Crystal record: Li2Bi2SO3 (Imm2)

This crystal was built from NaBiS2 (I41/amd) by replacing 75% of the S by O in an ordered pattern, then replacing Na by Li.

How was it computed?
We optimised the atoms and lattice with plane-wave r2SCAN+D3(BJ) in VASP, keeping the symmetry. For comparison we relaxed it with PBE+D3(BJ) (VASP).

Computing times, on virtual CPUs of a shared server
Method | k-points | One run
r2SCAN+D3(BJ) (VASP) | 8×8×8 | 5.5 min on 16 CPUs
PBE+D3(BJ) (VASP) | 8×8×8 | 3.8 min on 4 CPUs
revTPSS (VASP) | 8×8×8 | 8.3 min on 4 CPUs
One run is the wall time to compute the 8-atom cell from scratch, at fixed geometry with those k-points, plus any analysis of its bands, orbitals and charges, which differs between methods.

A machine-learned potential finds that this structure, once disturbed, distorts and gains at least 95 meV per atom. Spin-orbit coupling is left out of the properties listed below, though the crystal holds Bi. The formation energy's elemental references include the S8 molecule.

Where are the atoms?
data_Li2Bi2SO3
_symmetry_space_group_name_H-M 'Imm2'
_symmetry_Int_Tables_number 44
_cell_length_a 4.488
_cell_length_b 4.55
_cell_length_c 14.663
_cell_angle_alpha 90
_cell_angle_beta 90
_cell_angle_gamma 90
loop_
_atom_site_label
_atom_site_fract_x
_atom_site_fract_y
_atom_site_fract_z
Li1 0 0 0.0683
Li2 0.5 0 0.2158
S1 0 0.5 0.452
O1 0 0.5 0.0823
O2 0 0 0.701
O3 0 0 0.2016
Bi1 0 0.5 0.2353
Bi2 0 0 0.5438

What is known of its stability?
At 0 K, local-orbital PBE+D3(BJ) in the program SIESTA finds it unstable, with imaginary vibration at the zone centre (down to 87i cm⁻¹).

What does the calculation predict?
Property | Method and value
Band gap (eV) | r2SCAN+D3(BJ) gives 1.65, PBE+D3(BJ) gives 1.42
Formation energy (eV/atom) | r2SCAN+D3(BJ) gives −1.306, PBE+D3(BJ) gives −1.242
Volume per atom (Å³) | r2SCAN+D3(BJ) gives 18.71, PBE+D3(BJ) gives 18.68
Harmonic-mean electron mass (m_e) | r2SCAN+D3(BJ) gives 1.217, PBE+D3(BJ) gives 1.162

In r2SCAN+D3(BJ) the gap is indirect; the valence edge is mainly O p, S p and Bi s; the conduction edge is mainly Bi p and O p.